Relaxed structures: Ge7Si5

The amount of Ga in Ge7Si5 was varied, by putting it in place of one Si atom (next to 2 Ge and 2 Si) in cells of 36, 24 and 12 atoms. In each cell the atoms and the lattice relaxed.

Ga substituting for Si (next to 2 Ge and 2 Si) in Ge7Si5 (C2), 6.67% Ga, relaxed in r2SCAN:
36
Lattice="3.7457 -2.7932 7.4942 -2.4988 5.5621 7.486 -6.2215 -8.3381 0.0048" pbc="T T T"
Si -0.606 0.479 1.879
Ge -4.975 -9.249 2.519
Si -3.106 -2.312 3.127
Ge -1.239 -3.712 3.725
Ge -1.25 1.867 3.748
Si -5.593 -5.099 4.382
Si 0.618 -2.313 4.363
Ge -3.705 -6.473 4.972
Ge -3.742 -0.899 4.97
Si -1.847 -5.089 5.596
Si -1.868 0.473 5.62
Ge -6.259 -3.694 6.214
Ge -0.013 -0.933 6.225
Ge -4.308 -7.897 6.878
Ge -4.332 -2.336 6.858
Si -2.482 -9.325 7.516
Ga -2.493 -3.784 7.495
Si -2.494 1.806 7.471
Ge -0.644 -7.896 8.126
Ge -0.632 -2.343 8.116
Ge -0.644 3.213 8.104
Ge -4.955 -6.504 8.79
Ge 1.279 -3.709 8.777
Ge -4.972 -0.927 8.751
Si -3.106 0.48 9.328
Si -3.11 -5.094 9.391
Ge -1.26 -6.473 10.035
Ge -1.251 -0.903 9.996
Si -5.59 -2.318 10.608
Si 0.624 0.461 10.634
Ge -3.741 -3.714 11.259
Si -1.862 -2.32 11.835
Ge -0.005 1.877 12.47
Si -4.371 -5.083 13.137
Ge -2.515 -0.947 13.689
Ge -0.597 0.43 14.363

Ga substituting for Si (next to 2 Ge and 2 Si) in Ge7Si5 (C2), 6.67% Ga, relaxed in PBEsol:
36
Lattice="3.7432 -2.7914 7.488 -2.4974 5.5563 7.4791 -6.2149 -8.3286 0.0051" pbc="T T T"
Si -0.605 0.478 1.88
Ge -4.968 -9.238 2.517
Si -3.102 -2.309 3.124
Ge -1.237 -3.707 3.719
Ge -1.249 1.867 3.745
Si -5.586 -5.094 4.38
Si 0.617 -2.31 4.359
Ge -3.698 -6.466 4.967
Ge -3.739 -0.897 4.965
Si -1.843 -5.081 5.59
Si -1.866 0.473 5.613
Ge -6.254 -3.689 6.208
Ge -0.013 -0.931 6.22
Ge -4.301 -7.89 6.872
Ge -4.324 -2.335 6.852
Si -2.479 -9.318 7.512
Ga -2.49 -3.785 7.489
Si -2.492 1.802 7.462
Ge -0.644 -7.888 8.121
Ge -0.635 -2.344 8.109
Ge -0.645 3.207 8.097
Ge -4.967 -0.926 8.743
Ge -4.949 -6.498 8.784
Ge 1.28 -3.705 8.771
Si -3.103 0.481 9.318
Si -3.107 -5.087 9.385
Ge -1.259 -6.465 10.029
Ge -1.25 -0.901 9.987
Si -5.584 -2.315 10.599
Si 0.623 0.459 10.627
Ge -3.737 -3.71 11.252
Si -1.86 -2.318 11.823
Ge -0.007 1.877 12.46
Si -4.368 -5.077 13.128
Ge -2.514 -0.948 13.675
Ge -0.597 0.428 14.35

Ga substituting for Si (next to 2 Ge and 2 Si) in Ge7Si5 (C2), 10% Ga, relaxed in r2SCAN:
24
Lattice="6.2346 -2.7891 0.0028 3.7417 2.7837 7.4951 -2.4898 -5.5766 7.4961" pbc="T T T"
Si 5.605 -2.318 1.897
Ge 1.224 -0.912 2.519
Ge 4.978 -0.932 3.76
Si 0.625 -2.317 4.372
Ge 2.498 -3.686 4.996
Si 4.364 -2.307 5.646
Ge 6.224 -3.72 6.231
Ge 1.886 -5.133 6.873
Ge 1.912 0.452 6.871
Ga 3.74 -6.576 7.498
Si 3.745 -0.979 7.497
Ge 5.59 -5.125 8.131
Ge 5.589 0.442 8.112
Ge 1.272 -3.708 8.768
Ge 7.501 -0.943 8.789
Si 3.138 -2.31 9.357
Ge 4.997 -3.689 10.023
Si 0.628 -5.121 10.607
Si 6.867 -2.319 10.65
Ge 2.506 -0.929 11.232
Si 4.365 -5.119 11.856
Ge 0.018 -3.701 12.447
Si 1.867 -2.32 13.087
Ge 3.714 -3.716 13.696

Ga substituting for Si (next to 2 Ge and 2 Si) in Ge7Si5 (C2), 10% Ga, relaxed in PBEsol:
24
Lattice="6.2284 -2.7878 0.0017 3.7358 2.7805 7.4872 -2.4878 -5.572 7.4899" pbc="T T T"
Si 5.598 -2.315 1.895
Ge 1.222 -0.911 2.516
Ge 4.972 -0.932 3.756
Si 0.624 -2.315 4.368
Ge 2.495 -3.682 4.993
Si 4.36 -2.305 5.64
Ge 6.216 -3.718 6.225
Ge 1.887 -5.132 6.868
Ge 1.911 0.452 6.863
Ga 3.736 -6.578 7.49
Si 3.739 -0.982 7.49
Ge 5.578 -5.124 8.123
Ge 5.581 0.439 8.102
Ge 1.27 -3.704 8.76
Ge 7.492 -0.945 8.781
Si 3.134 -2.308 9.348
Ge 4.99 -3.686 10.015
Si 0.627 -5.118 10.595
Si 6.859 -2.317 10.642
Ge 2.502 -0.928 11.22
Si 4.359 -5.116 11.843
Ge 0.017 -3.699 12.433
Si 1.863 -2.317 13.073
Ge 3.707 -3.714 13.68

Ga substituting for Si (next to 2 Ge and 2 Si) in Ge7Si5 (C2), 20% Ga, relaxed in r2SCAN:
12
Lattice="0 -5.6152 0 -6.2399 2.8076 -0.0075 2.4869 0 -7.487" pbc="T T T"
Ge -1.904 0.472 -6.867
Ge 0.004 -0.928 -6.207
Si -4.372 -2.343 -5.609
Ge -2.512 -3.719 -4.966
Si -0.63 -2.343 -4.363
Ge 1.243 -3.744 -3.743
Si -3.123 0.464 -3.132
Ge -1.241 -0.912 -2.528
Si 0.619 -5.151 -1.885
Ge -3.757 1.88 -1.287
Ge -1.849 -2.335 -0.628
Ga 0 -3.802 0

Ga substituting for Si (next to 2 Ge and 2 Si) in Ge7Si5 (C2), 20% Ga, relaxed in PBEsol:
12
Lattice="0 -5.6134 0 -6.2293 2.8067 -0.0068 2.4836 0 -7.4774" pbc="T T T"
Ge -1.905 0.472 -6.859
Ge 0.003 -0.927 -6.198
Si -4.365 -2.341 -5.601
Ge -2.508 -3.718 -4.958
Si -0.628 -2.343 -4.357
Ge 1.242 -3.742 -3.739
Si -3.117 0.464 -3.128
Ge -1.238 -0.911 -2.526
Si 0.619 -5.147 -1.883
Ge -3.749 1.88 -1.286
Ge -1.841 -2.334 -0.625
Ga 0 -3.807 0
